Relaxed structures: Cr4Ni

Films of Cr4Ni were cut with (001) or (010) faces. Each has the bulk's composition, and bare surfaces. Indices refer to the conventional cell of the ordered crystal (Fmmm). On the cubic axes of the simpler crystal in which Cr and Ni aren't told apart, (001) is of the type {110} and (010) is of the type {110}. The in-plane lattice was held at the bulk's, and all atoms relaxed.

Cr4Ni (Fmmm), relaxed in r2SCAN:
{"group": "Fmmm", "cell": {"a": 2.877, "b": 3.895, "c": 19.864}, "sites": [["Cr", "8i", 0, 0, 0.199], ["Cr", "8i", 0, 0, 0.4016], ["Ni", "4a", 0, 0, 0]]}

The (001) surface of Cr4Ni (Fmmm), 9.9 Å film, relaxed in r2SCAN:
5
Lattice="2.4213 -0.0034 0 -0.709 2.3152 0 0 0 20.8819" pbc="T T F"
Cr 0.856 1.156 6.565
Cr 0 0 8.484
Ni 0.856 1.156 10.441
Cr 0 0 12.398
Cr 0.856 1.156 14.317

The (001) surface of Cr4Ni (Fmmm), 9.9 Å film, relaxed in PBEsol:
5
Lattice="2.4086 0 0 -0.7021 2.304 0 0 0 20.8819" pbc="T T F"
Cr 0.853 1.152 6.577
Cr 0 0 8.489
Ni 0.853 1.152 10.441
Cr 0 0 12.393
Cr 0.853 1.152 14.305

The (010) surface of Cr4Ni (Fmmm), 7.7 Å film, relaxed in r2SCAN:
20
Lattice="10.035 0.0005 0 -0.4125 2.8472 0 0 0 18.8064" pbc="T T F"
Cr 5.873 0.851 6.489
Ni -0.206 1.424 6.53
Cr 3.75 1.997 6.489
Cr 1.986 0.288 6.585
Cr 7.636 2.56 6.585
Cr 7.876 1.141 8.336
Cr 1.746 1.707 8.336
Cr 3.927 0.569 8.419
Cr 5.696 2.279 8.419
Ni 0 0 8.478
Ni -0.206 1.424 10.329
Cr 5.902 0.855 10.387
Cr 3.721 1.993 10.387
Cr 1.953 0.283 10.47
Cr 7.67 2.565 10.47
Cr 7.842 1.136 12.221
Cr 1.78 1.711 12.221
Ni 0 0 12.277
Cr 3.956 0.573 12.318
Cr 5.666 2.274 12.318

The (010) surface of Cr4Ni (Fmmm), 7.7 Å film, relaxed in PBEsol:
20
Lattice="9.9971 -0.0001 0 -0.4111 2.8375 0 0 0 18.8064" pbc="T T F"
Cr 5.84 0.846 6.505
Ni -0.206 1.419 6.54
Cr 3.746 1.991 6.505
Cr 1.983 0.287 6.604
Cr 7.603 2.55 6.604
Cr 7.845 1.137 8.342
Cr 1.741 1.701 8.342
Cr 3.913 0.567 8.428
Cr 5.673 2.271 8.428
Ni 0 0 8.482
Ni -0.206 1.419 10.325
Cr 5.879 0.852 10.379
Cr 3.707 1.986 10.379
Cr 1.947 0.282 10.464
Cr 7.639 2.555 10.464
Cr 7.808 1.131 12.203
Cr 1.778 1.706 12.203
Ni 0 0 12.267
Cr 3.951 0.573 12.302
Cr 5.635 2.265 12.302
